MoSeTe (Cm)

The starting structure is that of MoSe2 (P6_3/mmc), with 1/2 of the Se replaced by Te in one ordered arrangement.

We optimised the atoms and lattice with plane-wave PBE+D3(BJ) in GPAW, keeping the symmetry. We then ran the hybrid HSE06 (VASP) on the result. For comparison we relaxed it with the machine-learned potential PET-OMAD-S+D3(BJ).

Computing times, on virtual CPUs of a shared server
Method | k-points | One run
PBE+D3(BJ) (GPAW) | 6×6×6 | 6.9 min on 8 CPUs
r2SCAN+rVV10 (VASP) | 6×6×6 | not given
HSE06 (VASP) | 3×3×3 | not given
PET-OMAD-S+D3(BJ) | n/a | under 1 s on 1 CPU
One run is the wall time to compute the 12-atom cell from scratch, at fixed geometry with those k-points, plus any analysis of its bands, orbitals and charges, which differs between methods.

The HSE06 k-mesh misses a band edge, which was reached by a step of 0.13 eV along the PBE+D3(BJ) bands. Spin-orbit coupling is left out of the properties listed below, though the crystal holds Te.

The crystal is monoclinic (Cm). Its primitive cell in extended XYZ format, in Å:
12
Lattice="13.6012 -1.6901 -0.0966 13.6012 1.6901 -0.0966 -1.214 0 5.7149" pbc="T T T"
Se 18.783 0 -0.001
Se 7.297 0 5.53
Se 24.685 0 3.252
Se 4.557 0 2.959
Mo 23.49 0 1.016
Mo 2.574 0 4.533
Mo 9.298 0 3.969
Mo 16.781 0 1.563
Te 11.922 0 0.553
Te 14.134 0 4.98
Te 21.258 0 2.537
Te 1.152 0 2.239

Band gap (eV): PBE+D3(BJ) gives 0.51, HSE06 gives 0.98
Formation energy (eV/atom): PBE+D3(BJ) gives −0.466, PET-OMAD-S+D3(BJ) gives −0.457
Volume per atom (Å³): PBE+D3(BJ) gives 21.86, PET-OMAD-S+D3(BJ) gives 20.81
Bulk modulus (GPa): PET-OMAD-S+D3(BJ) gives 69

In PBE+D3(BJ) the gap is indirect; the valence edge is mainly Mo d and Se p; the conduction edge is mainly Mo d.

At 0 K, PET-OMAD-S+D3(BJ) finds no imaginary vibration in a supercell of 24 atoms.